Relaxed structures: Ag5BiF8

In Ag5BiF8, every Ag atom was replaced by Li, Na or Au. Each began in the structure of Ag5BiF8, and the atoms and the lattice relaxed within its symmetry.

Ag5BiF8 (C2/m), relaxed in r2SCAN (our DFT code):
{"group": "C2/m", "cell": {"a": 9.687, "b": 7.585, "c": 7.366, "beta": 123.11}, "sites": [["Ag", "2a", 0, 0, 0], ["Ag", "4e", 0.25, 0.25, 0], ["Ag", "4i", 0.1027, 0.5, 0.4064], ["Bi", "2c", 0, 0, 0.5], ["F", "4i", 0.2078, 0.5, 0.7826], ["F", "4i", 0.237, 0.5, 0.2081], ["F", "8j", 0.0509, 0.1973, 0.3131]]}

Ag5BiF8 (C2/m), relaxed in WC (SIESTA):
{"group": "C2/m", "cell": {"a": 9.53, "b": 7.521, "c": 7.428, "beta": 123.83}, "sites": [["Ag", "2a", 0, 0, 0], ["Ag", "4e", 0.25, 0.25, 0], ["Ag", "4i", 0.1154, 0.5, 0.4173], ["Bi", "2c", 0, 0, 0.5], ["F", "4i", 0.199, 0.5, 0.7792], ["F", "4i", 0.2312, 0.5, 0.1963], ["F", "8j", 0.0592, 0.1957, 0.315]]}

Li5BiF8 (started in C2/m), unstable to distortion according to a learned potential, relaxed in PBEsol (our DFT code) (doubtful: it relaxed to a cell whose proportions differ from the given one's by over 8%):
{"group": "R-3m", "cell": {"a": 5.994, "c": 15.403}, "sites": [["Bi", "3b", 0, 0, 0.5], ["F", "6c", 0, 0, 0.2539], ["F", "18h", 0.0028, 0.5014, 0.26], ["Li", "6c", 0, 0, 0.1261], ["Li", "9e", 0, 0.5, 0]]}

Li5BiF8 (started in C2/m), unstable to distortion according to a learned potential, relaxed in WC (SIESTA):
{"group": "R-3m", "cell": {"a": 6.026, "c": 15.528}, "sites": [["Bi", "3b", 0, 0, 0.5], ["F", "6c", 0, 0, 0.2538], ["F", "18h", 0.0037, 0.5019, 0.2609], ["Li", "6c", 0, 0, 0.1262], ["Li", "9e", 0, 0.5, 0]]}

Na5BiF8 (started in C2/m), relaxed in PBEsol (our DFT code) (doubtful: it relaxed to a cell whose proportions differ from the given one's by over 8%):
{"group": "R-3m", "cell": {"a": 6.725, "c": 17.025}, "sites": [["Bi", "3b", 0, 0, 0.5], ["F", "6c", 0, 0, 0.2651], ["F", "18h", 0.0259, 0.5129, 0.2476], ["Na", "6c", 0, 0, 0.1358], ["Na", "9e", 0, 0.5, 0]]}

Na5BiF8 (C2/m), relaxed in WC (SIESTA):
{"group": "C2/m", "cell": {"a": 11.706, "b": 6.766, "c": 6.921, "beta": 124.36}, "sites": [["Bi", "2c", 0, 0, 0.5], ["F", "4i", 0.2347, 0, 0.2037], ["F", "4i", 0.2355, 0, 0.7441], ["F", "8j", 0.0044, 0.2308, 0.744], ["Na", "2a", 0, 0, 0], ["Na", "4e", 0.25, 0.25, 0], ["Na", "4i", 0.1359, 0.5, 0.4088]]}

Au5BiF8 (C2/m), unstable to distortion according to a learned potential, relaxed in PBEsol (our DFT code):
{"group": "C2/m", "cell": {"a": 8.144, "b": 7.567, "c": 7.915, "beta": 113.47}, "sites": [["Au", "2a", 0, 0, 0], ["Au", "4e", 0.25, 0.25, 0], ["Au", "4i", 0.1983, 0, 0.64], ["Bi", "2d", 0, 0.5, 0.5], ["F", "4i", 0.0622, 0, 0.265], ["F", "4i", 0.1052, 0.5, 0.8429], ["F", "8j", 0.1838, 0.2641, 0.632]]}

Au5BiF8 (C2/m), unstable to distortion according to a learned potential, relaxed in WC (SIESTA):
{"group": "C2/m", "cell": {"a": 8.16, "b": 7.683, "c": 7.884, "beta": 116.04}, "sites": [["Au", "2a", 0, 0, 0], ["Au", "4e", 0.25, 0.25, 0], ["Au", "4i", 0.2027, 0, 0.6459], ["Bi", "2d", 0, 0.5, 0.5], ["F", "4i", 0.0595, 0, 0.2718], ["F", "4i", 0.0974, 0.5, 0.8411], ["F", "8j", 0.1926, 0.2656, 0.6403]]}

Na5BiF8 (C2/m), held on the lattice of Ag5BiF8, relaxed in r2SCAN (our DFT code):
{"group": "C2/m", "cell": {"a": 9.689, "b": 7.586, "c": 7.374, "beta": 123.26}, "sites": [["Bi", "2c", 0, 0, 0.5], ["F", "4i", 0.2145, 0.5, 0.7975], ["F", "4i", 0.2305, 0.5, 0.2253], ["F", "8j", 0.0155, 0.1965, 0.2757], ["Na", "2a", 0, 0, 0], ["Na", "4e", 0.25, 0.25, 0], ["Na", "4i", 0.0628, 0.5, 0.3445]]}

Na5BiF8 (C2/m), held on the lattice of Ag5BiF8, relaxed in PBEsol (our DFT code):
{"group": "C2/m", "cell": {"a": 9.667, "b": 7.536, "c": 7.246, "beta": 121.43}, "sites": [["Bi", "2c", 0, 0, 0.5], ["F", "4i", 0.2122, 0.5, 0.7913], ["F", "4i", 0.2362, 0.5, 0.2331], ["F", "8j", 0.0136, 0.1976, 0.271], ["Na", "2a", 0, 0, 0], ["Na", "4e", 0.25, 0.25, 0], ["Na", "4i", 0.0644, 0.5, 0.3489]]}

Na5BiF8 (C2/m), held on the lattice of Ag5BiF8, relaxed in WC (SIESTA):
{"group": "C2/m", "cell": {"a": 9.526, "b": 7.52, "c": 7.428, "beta": 123.8}, "sites": [["Bi", "2c", 0, 0, 0.5], ["F", "4i", 0.2075, 0.5, 0.7826], ["F", "4i", 0.2258, 0.5, 0.214], ["F", "8j", 0.0241, 0.1961, 0.2809], ["Na", "2a", 0, 0, 0], ["Na", "4e", 0.25, 0.25, 0], ["Na", "4i", 0.0799, 0.5, 0.3726]]}
